Relaxed structures: Ta4WRu3

In Ta4WRu3, one Ta atom in 16 was replaced by Zr or Nb. All runs used one cell of 32 atoms, in which the atoms and the lattice relaxed.

Ta4WRu3 (I4/mmm), relaxed in r2SCAN:
{"group": "I4/mmm", "cell": {"a": 4.495, "c": 12.639}, "sites": [["Ru", "2b", 0, 0, 0.5], ["Ru", "4e", 0, 0, 0.2543], ["Ta", "8g", 0, 0.5, 0.1243], ["W", "2a", 0, 0, 0]]}

Ta4WRu3 (I4/mmm), relaxed in PBEsol:
{"group": "I4/mmm", "cell": {"a": 4.474, "c": 12.563}, "sites": [["Ru", "2b", 0, 0, 0.5], ["Ru", "4e", 0, 0, 0.2537], ["Ta", "8g", 0, 0.5, 0.1246], ["W", "2a", 0, 0, 0]]}

Ta4WRu3 (I4/mmm), relaxed in r2SCAN+D3(BJ)-ATM:
{"group": "I4/mmm", "cell": {"a": 4.486, "c": 12.615}, "sites": [["Ru", "2b", 0, 0, 0.5], ["Ru", "4e", 0, 0, 0.2542], ["Ta", "8g", 0, 0.5, 0.1243], ["W", "2a", 0, 0, 0]]}

Ta4WRu3 (I4/mmm), relaxed in HSE06:
{"group": "I4/mmm", "cell": {"a": 4.478, "c": 12.646}, "sites": [["Ru", "2b", 0, 0, 0.5], ["Ru", "4e", 0, 0, 0.2547], ["Ta", "8g", 0, 0.5, 0.1236], ["W", "2a", 0, 0, 0]]}

Zr substituting for Ta in Ta4WRu3 (I4/mmm), 1 in 16, relaxed in r2SCAN:
32
Lattice="4.5005 4.5035 0 4.5005 -4.5035 0 0 4.5035 -12.6717" pbc="T T T"
W 4.5 0 -12.665
Ru 6.751 2.257 -12.665
W 4.501 4.503 -12.665
Ru 6.751 6.75 -12.665
Ta 4.501 2.252 -11.094
Ta 2.25 4.503 -11.091
Ta 6.751 4.503 -11.097
Ta 4.501 6.755 -11.094
Ru 2.25 2.25 -9.571
Ru 6.751 2.254 -9.571
Ru 4.5 0 -9.457
Ru 4.501 4.503 -9.457
Ta 4.501 2.252 -7.916
Ta 2.25 4.503 -7.913
Ta 6.751 4.503 -7.928
Ta 4.501 6.755 -7.916
Ru 4.505 0 -6.355
W 6.751 2.23 -6.36
W 2.25 2.273 -6.36
Ru 4.496 4.503 -6.355
Ta 4.501 -2.252 -4.775
Ta 6.751 0 -4.771
Ta 4.501 2.252 -4.775
Zr 2.25 0 -4.725
Ru 4.54 0 -3.188
Ru 4.461 4.503 -3.188
Ru 6.751 2.234 -3.1
Ru 2.25 2.269 -3.1
Ta 4.501 -2.252 -1.575
Ta 6.751 0 -1.577
Ta 4.501 2.252 -1.575
Ta 2.25 0 -1.547

Zr substituting for Ta in Ta4WRu3 (I4/mmm), 1 in 16, relaxed in PBEsol:
32
Lattice="4.4776 4.4803 0 4.4776 -4.4803 0 0 4.4803 -12.5981" pbc="T T T"
W 4.478 0 -12.592
Ru 6.716 2.245 -12.591
W 4.478 4.48 -12.592
Ru 6.716 6.715 -12.591
Ta 4.478 2.24 -11.027
Ta 2.239 4.48 -11.025
Ta 6.716 4.48 -11.029
Ta 4.478 6.72 -11.027
Ru 2.239 2.239 -9.504
Ru 6.716 2.242 -9.504
Ru 4.478 0 -9.412
Ru 4.478 4.48 -9.412
Ta 4.478 2.24 -7.873
Ta 2.239 4.48 -7.87
Ta 6.716 4.48 -7.885
Ta 4.478 6.72 -7.873
Ru 4.481 0 -6.318
W 6.716 2.221 -6.321
W 2.239 2.259 -6.321
Ru 4.474 4.48 -6.318
Ta 4.478 -2.24 -4.742
Zr 2.239 0 -4.697
Ta 6.716 0 -4.741
Ta 4.478 2.24 -4.742
Ru 4.512 0 -3.163
Ru 4.443 4.48 -3.163
Ru 6.716 2.221 -3.092
Ru 2.239 2.259 -3.092
Ta 4.478 -2.24 -1.568
Ta 6.716 0 -1.571
Ta 4.478 2.24 -1.568
Ta 2.239 0 -1.544

Zr substituting for Ta in Ta4WRu3 (I4/mmm), 1 in 16, relaxed in HSE06:
32
Lattice="4.4843 4.4874 0 4.4843 -4.4874 0 0 4.4874 -12.6738" pbc="T T T"
W 4.483 0 -12.668
Ru 6.726 2.247 -12.668
W 4.485 4.487 -12.668
Ru 6.726 6.728 -12.668
Ta 4.484 2.244 -11.107
Ta 2.242 4.487 -11.103
Ta 6.726 4.487 -11.109
Ta 4.484 6.731 -11.107
Ru 2.242 2.24 -9.573
Ru 6.726 2.247 -9.573
Ru 4.482 0 -9.456
Ru 4.486 4.487 -9.456
Ta 4.484 2.244 -7.908
Ta 2.242 4.487 -7.903
Ta 6.726 4.487 -7.918
Ta 4.484 6.731 -7.908
Ru 4.488 0 -6.354
W 6.726 2.224 -6.359
W 2.242 2.264 -6.359
Ru 4.481 4.487 -6.354
Ta 4.484 -2.244 -4.783
Ta 6.726 0 -4.777
Ta 4.484 2.244 -4.783
Zr 2.242 0 -4.732
Ru 4.519 0 -3.193
Ru 4.449 4.487 -3.193
Ru 6.726 2.227 -3.101
Ru 2.242 2.26 -3.101
Ta 4.484 -2.244 -1.568
Ta 6.726 0 -1.57
Ta 4.484 2.244 -1.568
Ta 2.242 0 -1.543

Nb substituting for Ta in Ta4WRu3 (I4/mmm), 1 in 16, relaxed in r2SCAN:
32
Lattice="4.4974 4.4939 0 4.4974 -4.4939 0 0 4.4939 -12.6396" pbc="T T T"
Ta 4.497 2.247 -11.068
Ta 2.249 4.494 -11.074
Ta 6.746 4.494 -11.063
Ta 4.497 6.741 -11.068
Ru 2.249 2.248 -9.532
Ru 6.746 2.246 -9.532
Ru 4.499 0 -9.428
Ru 4.495 4.494 -9.428
Ta 4.497 2.247 -7.889
Ta 2.249 4.494 -7.895
Ta 6.746 4.494 -7.888
Ta 4.497 6.741 -7.889
Ru 4.515 0 -6.329
W 2.249 2.244 -6.32
W 6.746 2.25 -6.32
Ru 4.48 4.494 -6.329
Nb 2.249 0 -4.754
Ta 6.746 0 -4.754
Ta 4.497 -2.247 -4.747
Ta 4.497 2.247 -4.747
Ru 4.514 0 -3.206
Ru 4.481 4.494 -3.206
Ru 6.746 2.229 -3.098
Ru 2.249 2.265 -3.098
Ta 4.497 -2.247 -1.573
Ta 2.249 0 -1.583
Ta 6.746 0 -1.565
Ta 4.497 2.247 -1.573
Ru 2.249 -2.247 0.001
W 0.001 0 0.001
W 4.497 0 0.001
Ru 2.249 2.247 0.001

Nb substituting for Ta in Ta4WRu3 (I4/mmm), 1 in 16, relaxed in PBEsol:
32
Lattice="4.4755 4.4726 0 4.4755 -4.4726 0 0 4.4726 -12.5629" pbc="T T T"
Ta 4.475 2.236 -10.997
Ta 2.238 4.473 -11.004
Ta 6.713 4.473 -10.992
Ta 4.475 6.709 -10.997
Ru 2.238 2.237 -9.464
Ru 6.713 2.236 -9.464
Ru 4.478 0 -9.38
Ru 4.473 4.473 -9.38
Ta 2.238 4.473 -7.85
Ta 4.475 2.236 -7.844
Ta 6.713 4.473 -7.843
Ta 4.475 6.709 -7.844
Ru 4.492 0 -6.291
W 2.238 2.233 -6.281
W 6.713 2.24 -6.281
Ru 4.459 4.473 -6.291
Ta 4.475 -2.236 -4.715
Nb 2.238 0 -4.72
Ta 6.713 0 -4.722
Ta 4.475 2.236 -4.715
Ru 4.493 0 -3.178
Ru 4.458 4.473 -3.178
Ru 6.713 2.218 -3.09
Ru 2.238 2.254 -3.09
Ta 4.475 -2.236 -1.567
Ta 2.238 0 -1.579
Ta 6.713 0 -1.557
Ta 4.475 2.236 -1.567
Ru 2.238 -2.236 0.001
W 0.001 0 0
W 4.475 0 0
Ru 2.238 2.236 0.001

Nb substituting for Ta in Ta4WRu3 (I4/mmm), 1 in 16, relaxed in r2SCAN+D3(BJ)-ATM:
32
Lattice="4.488 4.4846 0 4.488 -4.4846 0 0 4.4846 -12.6167" pbc="T T T"
Ta 2.244 4.485 -11.054
Ta 4.488 2.242 -11.048
Ta 6.732 4.485 -11.043
Ta 4.488 6.727 -11.048
Ru 2.244 2.243 -9.514
Ru 6.732 2.242 -9.514
Ru 4.49 0 -9.412
Ru 4.486 4.485 -9.412
Ta 4.488 2.242 -7.875
Ta 2.244 4.485 -7.88
Ta 6.732 4.485 -7.874
Ta 4.488 6.727 -7.875
Ru 4.504 0 -6.318
W 2.244 2.24 -6.309
W 6.732 2.245 -6.309
Ru 4.472 4.485 -6.318
Ta 4.488 -2.242 -4.739
Nb 2.244 0 -4.745
Ta 6.732 0 -4.745
Ta 4.488 2.242 -4.739
Ru 4.503 0 -3.2
Ru 4.473 4.485 -3.2
Ru 6.732 2.225 -3.094
Ru 2.244 2.26 -3.094
Ta 4.488 -2.242 -1.571
Ta 2.244 0 -1.58
Ta 6.732 0 -1.562
Ta 4.488 2.242 -1.571
Ru 2.244 -2.242 0.001
W 0.001 0 0
W 4.487 0 0
Ru 2.244 2.242 0.001

Nb substituting for Ta in Ta4WRu3 (I4/mmm), 1 in 16, relaxed in HSE06:
32
Lattice="4.4788 4.4756 0 4.4788 -4.4756 0 0 4.4756 -12.6505" pbc="T T T"
Ta 4.479 2.238 -11.087
Ta 2.239 4.476 -11.091
Ta 6.718 4.476 -11.085
Ta 4.479 6.713 -11.087
Ru 2.239 2.239 -9.543
Ru 6.718 2.237 -9.543
Ru 4.48 0 -9.432
Ru 4.478 4.476 -9.432
Ta 4.479 2.238 -7.885
Ta 2.239 4.476 -7.888
Ta 6.718 4.476 -7.887
Ta 4.479 6.713 -7.885
Ru 4.489 0 -6.331
W 2.239 2.236 -6.325
W 6.718 2.24 -6.325
Ru 4.469 4.476 -6.331
Ta 4.479 -2.238 -4.76
Nb 2.239 0 -4.773
Ta 6.718 0 -4.763
Ta 4.479 2.238 -4.76
Ru 4.484 0 -3.214
Ru 4.473 4.476 -3.214
Ru 6.718 2.225 -3.098
Ru 2.239 2.251 -3.098
Ta 4.479 -2.238 -1.566
Ta 2.239 0 -1.574
Ta 6.718 0 -1.561
Ta 4.479 2.238 -1.566
Ru 2.239 -2.237 0.001
W 0.001 0 0
W 4.478 0 0
Ru 2.239 2.237 0.001
